Orthorhombic La2AuCuSe4 from first principles

The starting structure is that of NdCuSe2 (P2_1/c), with Nd replaced by La and half of the Cu replaced by Au in one ordered arrangement.

Method
PBEsol: plane-wave DFT (VASP), gave the structure
MACE-MPA-0: machine-learned potential, relaxed for itself

Computing times, on virtual CPUs of a shared server
Method | k-points | One run
PBEsol (VASP) | 4×3×3 | 4.2 min on 6 CPUs
MACE-MPA-0 | n/a | under 1 s on 1 CPU
One run is the wall time to compute the 16-atom cell from scratch, at fixed geometry with those k-points, plus any analysis of its bands, orbitals and charges, which differs between methods.

Properties
Band gap (eV): PBEsol gives 0.96
Formation energy (eV/atom): PBEsol gives −1.304, MACE-MPA-0 gives −1.310
Volume per atom (Å³): PBEsol gives 23.37, MACE-MPA-0 gives 25.23
Harmonic-mean electron mass (m_e): PBEsol gives 0.426
Harmonic-mean hole mass (m_e): PBEsol gives 0.91

In PBEsol the gap is direct; the valence edge is mainly Se p and Cu d. PBEsol in the program GPAW has no result, as it didn't converge within the allowed steps.

Stability
At 0 K, MACE-MPA-0 finds a vibration that is very soft or unstable.

Structure
data_La2AuCuSe4
_symmetry_space_group_name_H-M 'Pma2'
_symmetry_Int_Tables_number 28
_cell_length_a 7.696
_cell_length_b 7.589
_cell_length_c 6.402
_cell_angle_alpha 90
_cell_angle_beta 90
_cell_angle_gamma 90
loop_
_atom_site_label
_atom_site_fract_x
_atom_site_fract_y
_atom_site_fract_z
Cu1 0 0.5 0.97
Se1 0 0 0.4211
Se2 0 0.5 0.5948
Se3 0.25 0.1783 0.8753
Se4 0.25 0.6419 0.1184
La1 0.75 0.2086 0.6793
La2 0.25 0.2886 0.3311
Au1 0 0 0.0101